Relaxed structures: BaZnO2

In BaZnO2, one O atom in 16 (3-fold site) was replaced by N or F. All runs used one cell of 32 atoms, in which the atoms and the lattice relaxed.

BaZnO2 (Pnma), relaxed in r2SCAN:
{"group": "Pnma", "cell": {"a": 6.021, "b": 3.486, "c": 12.431}, "sites": [["Ba", "4c", 0.0722, 0.25, 0.1576], ["O", "4c", 0.2012, 0.25, 0.5128], ["O", "4c", 0.2496, 0.25, 0.7953], ["Zn", "4c", 0.1053, 0.75, 0.4285]]}

BaZnO2 (Pnma), relaxed in r2SCAN+D3(BJ)-ATM:
{"group": "Pnma", "cell": {"a": 5.997, "b": 3.478, "c": 12.385}, "sites": [["Ba", "4c", 0.0718, 0.25, 0.157], ["O", "4c", 0.2019, 0.25, 0.5122], ["O", "4c", 0.2499, 0.25, 0.7945], ["Zn", "4c", 0.1044, 0.75, 0.4279]]}

N substituting for O (3-fold site) in BaZnO2 (Pnma), 1 in 16, spin-polarized, relaxed in r2SCAN:
32
Lattice="-6.0252 3.4998 -0.015 6.0252 3.4998 0.015 -0.0311 -3.4998 -12.4157" pbc="T T T"
N -1.844 0.875 -12.318
O 4.193 0.875 -12.231
Zn -3.635 0.875 -11.52
Zn 2.316 0.875 -11.534
Ba -0.437 -0.882 -10.454
Ba -0.437 2.632 -10.454
O -4.559 0.875 -9.9
O 1.482 0.875 -9.852
O -1.532 0.875 -8.759
O 4.504 0.875 -8.736
Ba -3.458 2.626 -8.171
Ba 2.567 2.623 -8.156
Zn -0.651 0.875 -7.105
Zn -0.648 4.375 -7.094
O 1.194 0.875 -6.378
O 1.196 4.375 -6.37
O -1.227 -0.874 -6.057
O -1.227 2.624 -6.057
Zn 0.617 -0.869 -5.326
Zn 0.617 2.619 -5.326
Ba -2.595 0.875 -4.253
Ba 3.434 0.875 -4.232
O -4.529 2.636 -3.692
O 1.496 2.614 -3.677
O -1.531 2.61 -2.539
O 4.494 2.64 -2.524
Ba 0.427 4.375 -1.969
Ba 0.439 0.875 -1.946
Zn -2.353 2.602 -0.847
Zn 3.673 2.648 -0.832
O -4.254 2.597 -0.18
O 1.771 2.652 -0.165

N substituting for O (3-fold site) in BaZnO2 (Pnma), 1 in 16, spin-polarized, relaxed in PBEsol:
32
Lattice="-5.965 3.4722 -0.0153 5.965 3.4722 0.0153 -0.0317 -3.4722 -12.3172" pbc="T T T"
N -1.821 0.868 -12.216
O 4.166 0.868 -12.147
Zn -3.583 0.868 -11.401
Zn 2.299 0.868 -11.434
Ba -0.443 -0.869 -10.385
Ba -0.443 2.605 -10.385
O -4.533 0.868 -9.801
O 1.457 0.868 -9.757
O -1.533 0.868 -8.707
O 4.445 0.868 -8.691
Ba -3.431 2.607 -8.101
Ba 2.534 2.602 -8.086
Zn -0.648 0.868 -7.059
Zn -0.643 4.34 -7.054
O 1.195 0.868 -6.328
O 1.197 4.34 -6.323
O -1.232 -0.868 -6.005
O -1.232 2.604 -6.005
Zn 0.609 -0.864 -5.268
Zn 0.609 2.601 -5.268
Ba -2.566 0.868 -4.22
Ba 3.401 0.868 -4.208
O -4.472 2.614 -3.639
O 1.493 2.594 -3.624
O -1.501 2.588 -2.544
O 4.464 2.62 -2.529
Ba 0.438 0.868 -1.918
Ba 0.423 4.34 -1.942
Zn -2.319 2.608 -0.85
Zn 3.646 2.601 -0.834
O -4.224 2.579 -0.18
O 1.741 2.63 -0.164

N substituting for O (3-fold site) in BaZnO2 (Pnma), 1 in 16, spin-polarized, relaxed in r2SCAN+D3(BJ)-ATM:
32
Lattice="-6.0025 3.4907 -0.0139 6.0025 3.4907 0.0139 -0.0287 -3.4907 -12.3705" pbc="T T T"
N -1.833 0.873 -12.277
O 4.182 0.873 -12.195
Zn -3.615 0.873 -11.47
Zn 2.315 0.873 -11.484
Ba -0.434 -0.879 -10.423
Ba -0.434 2.625 -10.423
O -4.539 0.873 -9.853
O 1.479 0.873 -9.808
O -1.524 0.873 -8.735
O 4.489 0.873 -8.714
Ba -3.443 2.619 -8.135
Ba 2.559 2.617 -8.121
Zn -0.642 0.873 -7.086
Zn -0.64 4.363 -7.076
O 1.195 0.873 -6.348
O 1.196 4.363 -6.34
O -1.225 -0.872 -6.042
O -1.225 2.617 -6.042
Zn 0.611 -0.867 -5.3
Zn 0.611 2.613 -5.3
Ba -2.585 0.873 -4.244
Ba 3.421 0.873 -4.224
O -4.511 2.629 -3.669
O 1.491 2.607 -3.655
O -1.525 2.603 -2.538
O 4.477 2.633 -2.525
Ba 0.427 4.363 -1.958
Ba 0.436 0.873 -1.931
Zn -2.347 2.597 -0.85
Zn 3.655 2.639 -0.836
O -4.241 2.592 -0.17
O 1.761 2.644 -0.157

F substituting for O (3-fold site) in BaZnO2 (Pnma), 1 in 16, relaxed in r2SCAN:
32
Lattice="-6.0924 3.5138 0.0117 6.0924 3.5138 -0.0117 0.0249 -3.5138 -12.4268" pbc="T T T"
O 4.278 0.878 -12.255
F -1.585 0.878 -12.188
Zn -3.829 0.878 -11.594
Zn 2.422 0.878 -11.484
Ba -0.424 -0.892 -10.383
Ba -0.424 2.649 -10.383
O -4.57 0.878 -9.857
O 1.497 0.878 -9.855
O -1.526 0.878 -8.745
O 4.561 0.878 -8.746
Ba -3.467 2.633 -8.15
Ba 2.626 2.638 -8.162
Zn -0.62 0.878 -7.092
Zn -0.631 4.392 -7.076
O 1.236 0.878 -6.364
O 1.241 4.392 -6.371
O -1.207 -0.879 -6.043
O -1.207 2.636 -6.043
Zn 0.655 -0.879 -5.327
Zn 0.655 2.636 -5.327
Ba -2.609 0.878 -4.311
Ba 3.488 0.878 -4.271
O -4.528 2.623 -3.659
O 1.564 2.648 -3.671
O 4.61 2.632 -2.557
O -1.482 2.638 -2.546
Ba 0.463 0.878 -2.037
Ba 0.427 4.392 -2.012
Zn -2.485 2.441 -1
Zn 3.608 2.829 -1.011
O 1.877 2.602 -0.16
O -4.215 2.668 -0.149

F substituting for O (3-fold site) in BaZnO2 (Pnma), 1 in 16, relaxed in PBEsol:
32
Lattice="-6.0369 3.4876 0.0118 6.0369 3.4876 -0.0118 0.0252 -3.4876 -12.3267" pbc="T T T"
F -1.569 0.872 -12.086
O 4.257 0.872 -12.15
Zn -3.798 0.872 -11.491
Zn 2.4 0.872 -11.38
Ba -0.425 -0.886 -10.303
Ba -0.425 2.63 -10.303
O -4.538 0.872 -9.755
O 1.472 0.872 -9.754
O -1.525 0.872 -8.695
O 4.508 0.872 -8.696
Ba -3.439 2.614 -8.079
Ba 2.598 2.618 -8.09
Zn -0.614 0.872 -7.046
Zn -0.625 4.359 -7.029
O 1.241 0.872 -6.316
O 1.246 4.359 -6.322
O -1.21 -0.873 -5.99
O -1.21 2.617 -5.99
Zn 0.652 -0.873 -5.271
Zn 0.652 2.616 -5.271
Ba -2.579 0.872 -4.282
Ba 3.462 0.872 -4.242
O -4.472 2.603 -3.606
O 1.565 2.628 -3.618
O 4.584 2.611 -2.559
O -1.453 2.62 -2.547
Ba 0.462 0.872 -2.013
Ba 0.43 4.359 -1.992
Zn -2.467 2.417 -1.012
Zn 3.57 2.814 -1.024
O -4.19 2.646 -0.152
O 1.846 2.585 -0.164

F substituting for O (3-fold site) in BaZnO2 (Pnma), 1 in 16, relaxed in r2SCAN+D3(BJ)-ATM:
32
Lattice="-6.0683 3.5047 0.0113 6.0683 3.5047 -0.0113 0.024 -3.5047 -12.372" pbc="T T T"
O 4.267 0.876 -12.211
F -1.582 0.876 -12.148
Zn -3.804 0.876 -11.534
Zn 2.42 0.876 -11.425
Ba -0.42 -0.89 -10.347
Ba -0.42 2.642 -10.347
O -4.551 0.876 -9.802
O 1.493 0.876 -9.801
O -1.519 0.876 -8.718
O 4.544 0.876 -8.719
Ba -3.45 2.626 -8.107
Ba 2.618 2.631 -8.119
Zn -0.609 0.876 -7.07
Zn -0.621 4.381 -7.054
O 1.236 0.876 -6.327
O 1.239 4.381 -6.334
O -1.206 -0.877 -6.025
O -1.206 2.629 -6.025
Zn 0.646 -0.878 -5.294
Zn 0.646 2.63 -5.294
Ba -2.599 0.876 -4.298
Ba 3.471 0.876 -4.259
O -4.512 2.616 -3.631
O 1.557 2.641 -3.643
O 4.59 2.625 -2.556
O -1.479 2.632 -2.545
Ba 0.457 0.876 -2.015
Ba 0.422 4.381 -1.996
Zn -2.484 2.438 -1.004
Zn 3.584 2.819 -1.015
O 1.862 2.598 -0.151
O -4.206 2.659 -0.14
